Relaxed structures: AuSe

In AuSe, every Au atom was replaced by Cu, As, Ag or Hg. Each began in the structure of AuSe, and the atoms and the lattice relaxed within its symmetry.

AuSe (C2/m), relaxed in rVV10 (our DFT code):
{"group": "C2/m", "cell": {"a": 8.148, "b": 3.79, "c": 6.598, "beta": 107.24}, "sites": [["Au", "2a", 0, 0, 0], ["Au", "2d", 0, 0.5, 0.5], ["Se", "4i", 0.1639, 0, 0.7361]]}

AuSe (C2/m), relaxed in vdW-DF3-opt2 (Quantum ESPRESSO):
{"group": "C2/m", "cell": {"a": 7.971, "b": 3.75, "c": 6.471, "beta": 108.18}, "sites": [["Au", "2a", 0, 0, 0], ["Au", "2d", 0, 0.5, 0.5], ["Se", "4i", 0.1684, 0, 0.7386]]}

AuSe (C2/m), relaxed in r2SCAN+rVV10 (our DFT code):
{"group": "C2/m", "cell": {"a": 8.321, "b": 3.686, "c": 6.348, "beta": 105.88}, "sites": [["Au", "2a", 0, 0, 0], ["Au", "2d", 0, 0.5, 0.5], ["Se", "4i", 0.1596, 0, 0.7313]]}

AuSe (C2/m), relaxed in optB88-vdW (CP2K):
{"group": "C2/m", "cell": {"a": 8.198, "b": 3.772, "c": 6.539, "beta": 107.01}, "sites": [["Au", "2a", 0, 0, 0], ["Au", "2d", 0, 0.5, 0.5], ["Se", "4i", 0.1645, 0, 0.7351]]}

CuSe (C2/m), relaxed in rVV10 (our DFT code):
{"group": "C2/m", "cell": {"a": 7.116, "b": 3.654, "c": 6.353, "beta": 111.93}, "sites": [["Cu", "2a", 0, 0, 0], ["Cu", "2d", 0, 0.5, 0.5], ["Se", "4i", 0.1768, 0, 0.7486]]}

CuSe (C2/m), relaxed in vdW-DF3-opt2 (Quantum ESPRESSO):
{"group": "C2/m", "cell": {"a": 6.783, "b": 3.583, "c": 6.239, "beta": 111.97}, "sites": [["Cu", "2a", 0, 0, 0], ["Cu", "2d", 0, 0.5, 0.5], ["Se", "4i", 0.1909, 0, 0.7507]]}

CuSe (C2/m), relaxed in r2SCAN+rVV10 (our DFT code):
{"group": "C2/m", "cell": {"a": 6.767, "b": 3.566, "c": 6.27, "beta": 112.37}, "sites": [["Cu", "2a", 0, 0, 0], ["Cu", "2d", 0, 0.5, 0.5], ["Se", "4i", 0.1889, 0, 0.7512]]}

CuSe (C2/m), relaxed in optB88-vdW (CP2K):
{"group": "C2/m", "cell": {"a": 6.948, "b": 3.641, "c": 6.392, "beta": 111.81}, "sites": [["Cu", "2a", 0, 0, 0], ["Cu", "2d", 0, 0.5, 0.5], ["Se", "4i", 0.1868, 0, 0.7501]]}

AsSe (R-3m), relaxed in rVV10 (our DFT code):
{"group": "R-3m", "cell": {"a": 4.031, "c": 9.768}, "sites": [["As", "3a", 0, 0, 0], ["Se", "3b", 0, 0, 0.5]]}

AsSe (started in R-3m), relaxed in vdW-DF3-opt2 (Quantum ESPRESSO):
{"group": "C2/m", "cell": {"a": 6.763, "b": 3.974, "c": 3.923, "beta": 124.55}, "sites": [["As", "2a", 0, 0, 0], ["Se", "2d", 0, 0.5, 0.5]]}

AsSe (started in R-3m), relaxed in LDA (VASP):
{"group": "C2/m", "cell": {"a": 6.621, "b": 3.91, "c": 3.848, "beta": 124.27}, "sites": [["As", "2a", 0, 0, 0], ["Se", "2d", 0, 0.5, 0.5]]}

AsSe (started in R-3m), relaxed in r2SCAN+rVV10 (our DFT code):
{"group": "C2/m", "cell": {"a": 6.706, "b": 3.95, "c": 3.878, "beta": 124.58}, "sites": [["As", "2a", 0, 0, 0], ["Se", "2d", 0, 0.5, 0.5]]}

AsSe (started in R-3m), relaxed in optB88-vdW (CP2K):
{"group": "C2/m", "cell": {"a": 6.912, "b": 4.012, "c": 3.992, "beta": 125.1}, "sites": [["As", "2a", 0, 0, 0], ["Se", "2d", 0, 0.5, 0.5]]}

AgSe (C2/m), relaxed in rVV10 (our DFT code):
{"group": "C2/m", "cell": {"a": 7.422, "b": 3.889, "c": 6.843, "beta": 112.55}, "sites": [["Ag", "2a", 0, 0, 0], ["Ag", "2d", 0, 0.5, 0.5], ["Se", "4i", 0.1905, 0, 0.7509]]}

AgSe (C2/m), relaxed in vdW-DF3-opt2 (Quantum ESPRESSO):
{"group": "C2/m", "cell": {"a": 7.246, "b": 3.83, "c": 6.711, "beta": 112.34}, "sites": [["Ag", "2a", 0, 0, 0], ["Ag", "2d", 0, 0.5, 0.5], ["Se", "4i", 0.196, 0, 0.7516]]}

AgSe (C2/m), relaxed in r2SCAN+rVV10 (our DFT code):
{"group": "C2/m", "cell": {"a": 7.193, "b": 3.801, "c": 6.721, "beta": 112.41}, "sites": [["Ag", "2a", 0, 0, 0], ["Ag", "2d", 0, 0.5, 0.5], ["Se", "4i", 0.1959, 0, 0.751]]}

HgSe (C2/m), unstable to distortion according to a learned potential, relaxed in rVV10 (our DFT code):
{"group": "C2/m", "cell": {"a": 7.493, "b": 4.145, "c": 7.058, "beta": 106.06}, "sites": [["Hg", "2a", 0, 0, 0], ["Hg", "2d", 0, 0.5, 0.5], ["Se", "4i", 0.1965, 0, 0.7466]]}

HgSe (C2/m), unstable to distortion according to a learned potential, relaxed in vdW-DF3-opt2 (Quantum ESPRESSO):
{"group": "C2/m", "cell": {"a": 7.354, "b": 4.084, "c": 6.953, "beta": 106.34}, "sites": [["Hg", "2a", 0, 0, 0], ["Hg", "2d", 0, 0.5, 0.5], ["Se", "4i", 0.1991, 0, 0.7468]]}

HgSe (C2/m), unstable to distortion according to a learned potential, relaxed in LDA (VASP):
{"group": "C2/m", "cell": {"a": 7.014, "b": 3.996, "c": 6.865, "beta": 108.21}, "sites": [["Hg", "2a", 0, 0, 0], ["Hg", "2d", 0, 0.5, 0.5], ["Se", "4i", 0.2163, 0, 0.7492]]}

HgSe (C2/m), unstable to distortion according to a learned potential, relaxed in r2SCAN+rVV10 (our DFT code):
{"group": "C2/m", "cell": {"a": 7.391, "b": 4.045, "c": 6.882, "beta": 105.04}, "sites": [["Hg", "2a", 0, 0, 0], ["Hg", "2d", 0, 0.5, 0.5], ["Se", "4i", 0.1926, 0, 0.7439]]}

HgSe (C2/m), unstable to distortion according to a learned potential, relaxed in optB88-vdW (CP2K):
{"group": "C2/m", "cell": {"a": 7.469, "b": 4.136, "c": 7.081, "beta": 106.66}, "sites": [["Hg", "2a", 0, 0, 0], ["Hg", "2d", 0, 0.5, 0.5], ["Se", "4i", 0.1995, 0, 0.7472]]}

AsSe (C2/m), held on the lattice of AuSe, relaxed in rVV10 (our DFT code):
{"group": "C2/m", "cell": {"a": 6.599, "b": 3.79, "c": 4.417, "beta": 118.25}, "sites": [["As", "2a", 0, 0, 0], ["Se", "2d", 0, 0.5, 0.5]]}

AsSe (C2/m), held on the lattice of AuSe, relaxed in vdW-DF3-opt2 (Quantum ESPRESSO):
{"group": "C2/m", "cell": {"a": 6.471, "b": 3.75, "c": 4.278, "beta": 117.75}, "sites": [["As", "2a", 0, 0, 0], ["Se", "2d", 0, 0.5, 0.5]]}

AsSe (C2/m), held on the lattice of AuSe, relaxed in LDA (VASP) (doubtful: it relaxed to a cell whose proportions differ from the given one's by over 8%):
{"group": "C2/m", "cell": {"a": 6.526, "b": 3.723, "c": 3.974, "beta": 119.35}, "sites": [["As", "2a", 0, 0, 0], ["Se", "2d", 0, 0.5, 0.5]]}

AsSe (C2/m), held on the lattice of AuSe, relaxed in r2SCAN+rVV10 (our DFT code):
{"group": "C2/m", "cell": {"a": 6.347, "b": 3.687, "c": 4.49, "beta": 116.95}, "sites": [["As", "2a", 0, 0, 0], ["Se", "2d", 0, 0.5, 0.5]]}

AsSe (C2/m), held on the lattice of AuSe, relaxed in optB88-vdW (CP2K):
{"group": "C2/m", "cell": {"a": 6.539, "b": 3.771, "c": 4.433, "beta": 117.85}, "sites": [["As", "2a", 0, 0, 0], ["Se", "2d", 0, 0.5, 0.5]]}
